Relaxed structures: Fe6GaSn

In Fe6GaSn at 10 GPa, every Sn atom was replaced by Si or In. Each began in the structure of Fe6GaSn, and the atoms and the lattice relaxed at 10 GPa within its symmetry.

Fe6GaSn (P4/mmm), at 10 GPa, spin-polarized, relaxed in PBEsol (GPAW):
{"group": "P4/mmm", "cell": {"a": 3.652, "c": 7.159}, "sites": [["Fe", "1c", 0.5, 0.5, 0], ["Fe", "1d", 0.5, 0.5, 0.5], ["Fe", "4i", 0, 0.5, 0.2392], ["Ga", "1a", 0, 0, 0], ["Sn", "1b", 0, 0, 0.5]]}

Fe6GaSi (P4/mmm), at 10 GPa, spin-polarized, relaxed in PBEsol (GPAW):
{"group": "P4/mmm", "cell": {"a": 3.533, "c": 7.046}, "sites": [["Fe", "1c", 0.5, 0.5, 0], ["Fe", "1d", 0.5, 0.5, 0.5], ["Fe", "4i", 0, 0.5, 0.2554], ["Ga", "1a", 0, 0, 0], ["Si", "1b", 0, 0, 0.5]]}

Fe6GaIn (P4/mmm), at 10 GPa, spin-polarized, relaxed in PBEsol (GPAW):
{"group": "P4/mmm", "cell": {"a": 3.668, "c": 7.106}, "sites": [["Fe", "1c", 0.5, 0.5, 0], ["Fe", "1d", 0.5, 0.5, 0.5], ["Fe", "4i", 0, 0.5, 0.2379], ["Ga", "1a", 0, 0, 0], ["In", "1b", 0, 0, 0.5]]}
